Relaxed structures: Cr3Ir

Biaxial strain was applied to Cr3Ir in the (001) plane. Positive strain is tensile. The atoms and the rest of the lattice relaxed, so that the only stress is the imposed one.

Cr3Ir (Pm-3n), relaxed in r2SCAN (VASP):
{"group": "Pm-3n", "cell": {"a": 4.605}, "sites": [["Cr", "6c", 0, 0.5, 0.25], ["Ir", "2a", 0, 0, 0]]}

Cr3Ir (Pm-3n), relaxed in PBEsol (GPAW):
{"group": "Pm-3n", "cell": {"a": 4.594}, "sites": [["Cr", "6c", 0, 0.5, 0.25], ["Ir", "2a", 0, 0, 0]]}

Cr3Ir (Pm-3n), relaxed in AM05 (Quantum ESPRESSO):
{"group": "Pm-3n", "cell": {"a": 4.586}, "sites": [["Cr", "6c", 0, 0.5, 0.25], ["Ir", "2a", 0, 0, 0]]}

Cr3Ir (Pm-3n), relaxed in r2SCAN+rVV10 (VASP):
{"group": "Pm-3n", "cell": {"a": 4.597}, "sites": [["Cr", "6c", 0, 0.5, 0.25], ["Ir", "2a", 0, 0, 0]]}

Cr3Ir (Pm-3n), relaxed in mBEEF (VASP):
{"group": "Pm-3n", "cell": {"a": 4.558}, "sites": [["Cr", "6c", 0, 0.5, 0.25], ["Ir", "2a", 0, 0, 0]]}

Cr3Ir (Pm-3n), -1.5% biaxial strain in the (001) plane, relaxed in r2SCAN (VASP) (doubtful):
{"group": "P4_2/mmc", "cell": {"a": 4.536, "c": 4.667}, "sites": [["Cr", "2e", 0, 0, 0.25], ["Cr", "4k", 0.2449, 0.5, 0.5], ["Ir", "2c", 0, 0.5, 0]]}

Cr3Ir (Pm-3n), -1.5% biaxial strain in the (001) plane, relaxed in PBEsol (GPAW):
{"group": "P4_2/mmc", "cell": {"a": 4.525, "c": 4.65}, "sites": [["Cr", "2e", 0, 0, 0.25], ["Cr", "4k", 0.2468, 0.5, 0.5], ["Ir", "2c", 0, 0.5, 0]]}

Cr3Ir (Pm-3n), -1.5% biaxial strain in the (001) plane, relaxed in r2SCAN+rVV10 (VASP):
{"group": "P4_2/mmc", "cell": {"a": 4.528, "c": 4.658}, "sites": [["Cr", "2e", 0, 0, 0.25], ["Cr", "4k", 0.2453, 0.5, 0.5], ["Ir", "2c", 0, 0.5, 0]]}

Cr3Ir (Pm-3n), -1.5% biaxial strain in the (001) plane, relaxed in mBEEF (VASP):
{"group": "P4_2/mmc", "cell": {"a": 4.49, "c": 4.617}, "sites": [["Cr", "2e", 0, 0, 0.25], ["Cr", "4k", 0.2452, 0.5, 0.5], ["Ir", "2c", 0, 0.5, 0]]}

Cr3Ir (Pm-3n), +1.5% biaxial strain in the (001) plane, relaxed in r2SCAN (VASP) (doubtful):
{"group": "P4_2/mmc", "cell": {"a": 4.674, "c": 4.548}, "sites": [["Cr", "2e", 0, 0, 0.25], ["Cr", "4k", 0.2565, 0.5, 0.5], ["Ir", "2c", 0, 0.5, 0]]}

Cr3Ir (Pm-3n), +1.5% biaxial strain in the (001) plane, relaxed in PBEsol (GPAW):
{"group": "P4_2/mmc", "cell": {"a": 4.663, "c": 4.542}, "sites": [["Cr", "2e", 0, 0, 0.25], ["Cr", "4k", 0.2535, 0.5, 0.5], ["Ir", "2c", 0, 0.5, 0]]}

Cr3Ir (Pm-3n), +1.5% biaxial strain in the (001) plane, relaxed in r2SCAN+rVV10 (VASP):
{"group": "P4_2/mmc", "cell": {"a": 4.666, "c": 4.541}, "sites": [["Cr", "2e", 0, 0, 0.25], ["Cr", "4k", 0.2555, 0.5, 0.5], ["Ir", "2c", 0, 0.5, 0]]}

Cr3Ir (Pm-3n), +1.5% biaxial strain in the (001) plane, relaxed in mBEEF (VASP):
{"group": "P4_2/mmc", "cell": {"a": 4.626, "c": 4.504}, "sites": [["Cr", "2e", 0, 0, 0.25], ["Cr", "4k", 0.2564, 0.5, 0.5], ["Ir", "2c", 0, 0.5, 0]]}

Cr3Ir (Pm-3n), +3% biaxial strain in the (001) plane, relaxed in r2SCAN (VASP) (doubtful):
{"group": "P4_2/mmc", "cell": {"a": 4.743, "c": 4.497}, "sites": [["Cr", "2e", 0, 0, 0.25], ["Cr", "4k", 0.2608, 0.5, 0.5], ["Ir", "2c", 0, 0.5, 0]]}

Cr3Ir (Pm-3n), +3% biaxial strain in the (001) plane, relaxed in PBEsol (GPAW):
{"group": "P4_2/mmc", "cell": {"a": 4.732, "c": 4.493}, "sites": [["Cr", "2e", 0, 0, 0.25], ["Cr", "4k", 0.2573, 0.5, 0.5], ["Ir", "2c", 0, 0.5, 0]]}

Cr3Ir (Pm-3n), +3% biaxial strain in the (001) plane, relaxed in AM05 (Quantum ESPRESSO):
{"group": "P4_2/mmc", "cell": {"a": 4.724, "c": 4.487}, "sites": [["Cr", "2e", 0, 0, 0.25], ["Cr", "4k", 0.2573, 0.5, 0.5], ["Ir", "2c", 0, 0.5, 0]]}

Cr3Ir (Pm-3n), +3% biaxial strain in the (001) plane, relaxed in r2SCAN+rVV10 (VASP):
{"group": "P4_2/mmc", "cell": {"a": 4.735, "c": 4.49}, "sites": [["Cr", "2e", 0, 0, 0.25], ["Cr", "4k", 0.2602, 0.5, 0.5], ["Ir", "2c", 0, 0.5, 0]]}

Cr3Ir (Pm-3n), +3% biaxial strain in the (001) plane, relaxed in mBEEF (VASP):
{"group": "P4_2/mmc", "cell": {"a": 4.695, "c": 4.455}, "sites": [["Cr", "2e", 0, 0, 0.25], ["Cr", "4k", 0.261, 0.5, 0.5], ["Ir", "2c", 0, 0.5, 0]]}

Cr3Ir (Pm-3n), +3% biaxial strain in the (001) plane, other dimensions held, relaxed in r2SCAN (VASP) (doubtful):
{"group": "P4_2/mmc", "cell": {"a": 4.743, "c": 4.605}, "sites": [["Cr", "2e", 0, 0, 0.25], ["Cr", "4k", 0.2589, 0.5, 0.5], ["Ir", "2c", 0, 0.5, 0]]}

Cr3Ir (Pm-3n), +3% biaxial strain in the (001) plane, other dimensions held, relaxed in PBEsol (GPAW):
{"group": "P4_2/mmc", "cell": {"a": 4.732, "c": 4.594}, "sites": [["Cr", "2e", 0, 0, 0.25], ["Cr", "4k", 0.2548, 0.5, 0.5], ["Ir", "2c", 0, 0.5, 0]]}

Cr3Ir (Pm-3n), +3% biaxial strain in the (001) plane, other dimensions held, relaxed in r2SCAN+rVV10 (VASP):
{"group": "P4_2/mmc", "cell": {"a": 4.735, "c": 4.597}, "sites": [["Cr", "2e", 0, 0, 0.25], ["Cr", "4k", 0.258, 0.5, 0.5], ["Ir", "2c", 0, 0.5, 0]]}

Cr3Ir (Pm-3n), +3% biaxial strain in the (001) plane, other dimensions held, relaxed in mBEEF (VASP):
{"group": "P4_2/mmc", "cell": {"a": 4.695, "c": 4.558}, "sites": [["Cr", "2e", 0, 0, 0.25], ["Cr", "4k", 0.2595, 0.5, 0.5], ["Ir", "2c", 0, 0.5, 0]]}
